Relaxed structures: TaV2N

Films of TaV2N with (001) faces were cut to different thicknesses. Each has the bulk's composition, and bare surfaces. Indices refer to the conventional cell of the ordered crystal (C2/m). The in-plane lattice was held at the bulk's, and all atoms relaxed.

TaV2N (C2/m), relaxed in PBEsol (Quantum ESPRESSO):
{"group": "C2/m", "cell": {"a": 7.925, "b": 4.362, "c": 2.821, "beta": 96.6}, "sites": [["N", "2b", 0, 0.5, 0], ["Ta", "2a", 0, 0, 0], ["V", "4i", 0.1737, 0.5, 0.5698]]}

The (001) surface of TaV2N (C2/m), 5.6 Å film, spin-polarized, relaxed in PBEsol (Quantum ESPRESSO):
8
Lattice="4.3611 0 0 -2.1806 3.9623 0 0 0 18.2287" pbc="T T F"
V 0 2.692 6.836
N 2.181 0.335 7.655
Ta 0 0.314 7.786
V 2.181 1.857 8.8
V 0 3.084 9.428
Ta 0 0.665 10.443
N 2.181 0.644 10.573
V 2.181 2.249 11.392

The (001) surface of TaV2N (C2/m), 5.6 Å film, spin-polarized, relaxed in r2SCAN (VASP) (doubtful):
8
Lattice="4.4023 0 0 -2.2011 3.9836 0 0 0 18.2287" pbc="T T F"
V 0 2.791 6.666
N 2.201 0.408 7.674
Ta 0 0.383 7.792
V 2.201 1.868 8.909
V 0 3.1 9.32
Ta 0 0.602 10.437
N 2.201 0.576 10.555
V 2.201 2.177 11.563

The (001) surface of TaV2N (C2/m), 8.4 Å film, spin-polarized, relaxed in PBEsol (Quantum ESPRESSO):
12
Lattice="4.3611 0 0 -2.1806 3.9623 0 0 0 21.0418" pbc="T T F"
V 0 2.721 6.784
N 2.181 0.37 7.656
Ta 0 0.33 7.775
V 2.181 1.824 8.869
V 0 3.085 9.337
Ta 0 0.653 10.521
N 2.181 0.653 10.521
V 2.181 2.182 11.704
V 0 3.443 12.173
Ta 0 0.975 13.267
N 2.181 0.936 13.385
V 2.181 2.547 14.257

The (001) surface of TaV2N (C2/m), 8.4 Å film, spin-polarized, relaxed in r2SCAN (VASP) (doubtful):
12
Lattice="4.4023 0 0 -2.2011 3.9836 0 0 0 21.0418" pbc="T T F"
V 0 2.801 6.669
N 2.201 0.424 7.664
Ta 0 0.384 7.771
V 2.201 1.875 8.901
V 0 3.114 9.297
Ta 0 0.656 10.521
N 2.201 0.656 10.521
V 2.201 2.182 11.744
V 0 3.421 12.14
Ta 0 0.928 13.271
N 2.201 0.888 13.378
V 2.201 2.495 14.373

The (001) surface of TaV2N (C2/m), 11.3 Å film, spin-polarized, relaxed in PBEsol (Quantum ESPRESSO):
16
Lattice="4.3611 0 0 -2.1806 3.9623 0 0 0 23.8549" pbc="T T F"
V 0 2.718 6.808
N 2.181 0.376 7.651
Ta 0 0.332 7.789
V 2.181 1.823 8.871
V 0 3.083 9.329
Ta 0 0.657 10.516
N 2.181 0.666 10.529
V 2.181 2.17 11.739
V 0 3.424 12.116
Ta 0 0.975 13.339
N 2.181 0.966 13.326
V 2.181 2.511 14.526
V 0 3.771 14.984
Ta 0 1.3 16.066
N 2.181 1.256 16.204
V 2.181 2.876 17.047

The (001) surface of TaV2N (C2/m), 11.3 Å film, spin-polarized, relaxed in r2SCAN (VASP) (doubtful):
16
Lattice="4.4023 0 0 -2.2011 3.9836 0 0 0 23.8549" pbc="T T F"
V 0 2.807 6.664
N 2.201 0.433 7.654
Ta 0 0.401 7.773
V 2.201 1.883 8.891
V 0 3.126 9.286
Ta 0 0.67 10.5
N 2.201 0.674 10.524
V 2.201 2.19 11.754
V 0 3.434 12.101
N 2.201 0.967 13.331
Ta 0 0.971 13.355
V 2.201 2.498 14.569
V 0 3.741 14.963
Ta 0 1.24 16.082
N 2.201 1.207 16.201
V 2.201 2.817 17.191
